TaCu2In (Fm-3m)

This crystal was modelled from TaRu2In (Fm-3m) by replacing Ru by Os, then replacing Os by Cu.

Method
The geometry is from PBEsol (our DFT code, 420 eV cutoff) under symmetry constraints. Values from the hybrid HSE06 (our DFT code) and the machine-learned potential MACE-MPA-0 follow a separate relaxation.

Computing times, on virtual CPUs of a shared Intel Xeon server
Method | k-points | One run
PBEsol (our DFT code) | 11×11×11 | 60 s on 1 CPU
OFR2 (VASP) | 11×11×11 | not given
r2SCAN (VASP) | 11×11×11 | not given
HSE06 (our DFT code) | 9×9×9 | 96 s on 4 CPUs
MACE-MPA-0 | n/a | under 1 s on 1 CPU
One run is the wall time to compute the 4-atom cell from scratch, at fixed geometry with those k-points, plus any analysis of its bands, orbitals and charges, which differs between methods.

The Fermi velocity is from interpolated bands, which at times puts it 10 to 20% too low. HSE06 tends to make a metal's bands too wide and its moments too large, so a GGA is often nearer to measurement. The density of states is a broadened average over interpolated bands, and can be 20% or more from the value at the Fermi level itself.

Structure
The crystal is cubic (Fm-3m). Its primitive cell in fractional coordinates:
a, b, c = 4.399, 4.399, 4.399 Å; α, β, γ = 60°, 60°, 60°
Cu 0.25 0.25 0.25
Cu 0.75 0.75 0.75
In 0.5 0.5 0.5
Ta 0 0 0

Properties
Property | PBEsol | HSE06 | MACE-MPA-0
Formation energy (eV/atom) | 0.185 | 0.203 | 0.174
Volume per atom (Å³) | 15.04 | 15.41 | 15.32
Bulk modulus (GPa) | 162 | 151 | 162
Density of states at E_F (states/eV per atom) | 0.49 | 0.36 | n/a
Shear modulus (GPa) | 50 | 53 | 52
Debye temperature from elasticity (K) | 280 | 289 | 288
Highest phonon at Γ (cm⁻¹) | 182 | 181 | 181
Mean Fermi velocity (10⁵ m/s) | 3.6 | 4.8 | n/a

It has no band gap in PBEsol, and the states at the Fermi level are mainly Ta d. It has none in HSE06 either.

Stability
At 0 K, PBEsol finds no imaginary vibration at the zone centre. In PBEsol it is unstable against its elements.